Crystal record: SrLaLiSTe2 (Cmcm)

This crystal was derived from SrLaAgSTe2 (Cmcm) by replacing Ag by Li.

r2SCAN: meta-GGA DFT (VASP), gave the structure
HSE06: hybrid DFT (VASP), at the r2SCAN geometry
PBEsol: plane-wave DFT (VASP), relaxed for itself
PET-OMAD-S: machine-learned potential, relaxed for itself

Computing times, on virtual CPUs of a shared Intel Xeon server
Method | k-points | One run
r2SCAN (VASP) | 7×7×3 | 3 min on 16 CPUs
PBEsol (VASP) | 7×7×3 | 3.1 min on 6 CPUs
HSE06 (VASP) | 4×4×2 | 37 min on 16 CPUs
PET-OMAD-S | n/a | 3.2 s on 1 CPU
One run is the wall time to compute the 12-atom cell from scratch, at fixed geometry with those k-points, plus any analysis of its bands, orbitals and charges, which differs between methods. Semilocal runs correct the energies, forces and stresses of HSE06 (VASP) for a coarse k-mesh, and a single run's time leaves them out.

Spin-orbit coupling is left out of the properties listed below, though the crystal holds Te. The formation energy's elemental references include the S8 molecule. The HSE06 k-mesh is coarse, which can put its gap about 0.05 eV off.

The crystal is orthorhombic (Cmcm). Its primitive cell in extended XYZ format, in Å:
12
Lattice="2.2395 -7.224 0 2.2395 7.224 0 0 0 10.9888" pbc="T T T"
S 2.24 -6.202 2.747
S 2.24 6.202 8.242
Sr 2.24 3.265 2.747
Sr 2.24 -3.265 8.242
Li 2.24 -0.261 2.747
Li 2.24 0.261 8.242
Te 2.24 -2.138 0.745
Te 2.24 2.138 10.244
Te 2.24 2.138 6.24
Te 2.24 -2.138 4.749
La 0 0 0
La 0 0 5.494

Band gap (eV): r2SCAN gives 1.42, HSE06 gives 1.68, PBEsol gives 0.86
Formation energy (eV/atom): r2SCAN gives −1.890, PBEsol gives −1.623, PET-OMAD-S gives −1.599
Volume per atom (Å³): r2SCAN gives 29.63, PBEsol gives 28.20, PET-OMAD-S gives 28.19
Bulk modulus (GPa): PET-OMAD-S gives 40
Harmonic-mean electron mass (m_e): r2SCAN gives 0.477
Harmonic-mean hole mass (m_e): r2SCAN gives 0.46

In r2SCAN the gap is indirect; the valence edge is mainly Te p; the conduction edge is mainly La d.

At 0 K, PET-OMAD-S finds no imaginary vibration in a supercell of 48 atoms.